Crystal record: ZrTi3Co4 (P4/mmm)

The starting structure is that of NiTi (I4/mmm), with Ni replaced by Co, and the Ti on one of its sites replaced by Zr.

Method
VASP relaxed the atoms and the lattice in PBE, with PBE PAW potentials (Ti_pv, Co, Zr_sv), a 520 eV cutoff, Gaussian smearing of 0.1 eV and 6×6×6 k-points along the computed cell's own vectors. The spins are collinear and spin–orbit coupling is left out, so no moment has an orbital part. An atom's moment is the part within a sphere round it, so the atoms' moments needn't add up to the cell's. In a test, such moments on V to Ni lay typically 0.2 to 0.4 μB from measured ordered moments. In a test, a search of spin orders like the one below ended with antiparallel spins for three in four known antiferromagnets, and with parallel ones for seven in eight ferromagnets.

Computing times, on virtual CPUs of a shared Intel Xeon server
Method | k-points | Work | Runs | Total CPU time
PBE (VASP) | 6×6×6 | 1 cell of 16 atoms, relaxed | 5 | 7.2 h
A total includes any relaxation, mostly from another method's geometry, and further runs for band edges, spin states, other properties or references, whose cells and meshes can differ.

The PBE formation energy is against the pure elements, each relaxed by the same method, and has no fitted corrections. In a test on known compounds, such values lay typically 0.05 eV per atom from measured enthalpies, and over 0.18 in one case of ten. It doesn't show whether the crystal is stable against other compounds.

Structure
The crystal is tetragonal, P4/mmm (No. 123), with a = 4.265 Å, c = 6.163 Å. These and the sites are of the conventional cell, and the computed one has 16 atoms.

Element | Site | Position | Spin moment in PBE (μB)
Ti | 1d | 1/2, 1/2, 1/2 | 0.13
Ti | 1c | 1/2, 1/2, 0 | −0.07
Ti | 1a | 0, 0, 0 | −0.10
Co | 4i | 0, 1/2, 0.2338 | 0.92
Zr | 1b | 0, 0, 1/2 | −0.02

Results
Net spin moment of the 16-atom cell: PBE gives 6.97 μB
Formation energy: PBE gives −0.350 eV/atom
Volume: PBE gives 14.02 Å³ per atom

In PBE the state given has parallel spins, and no gap or one of under 0.1 eV. Its spins started with sizes of 2.5 μB on Co. The crystal was first relaxed from a start with parallel spins, and two other patterns of signs were then tried at that geometry. The first state is the one given. The nearest other had antiparallel spins that cancel, and lay 26 meV per atom of Co above it. An order that wasn't tried may lie lower. The relaxation kept the symmetry of the atoms and their starting spins. Any distortions of under 0.02 Å were then averaged out. The crystal started in the space group I4/mmm and ended in P4/mmm.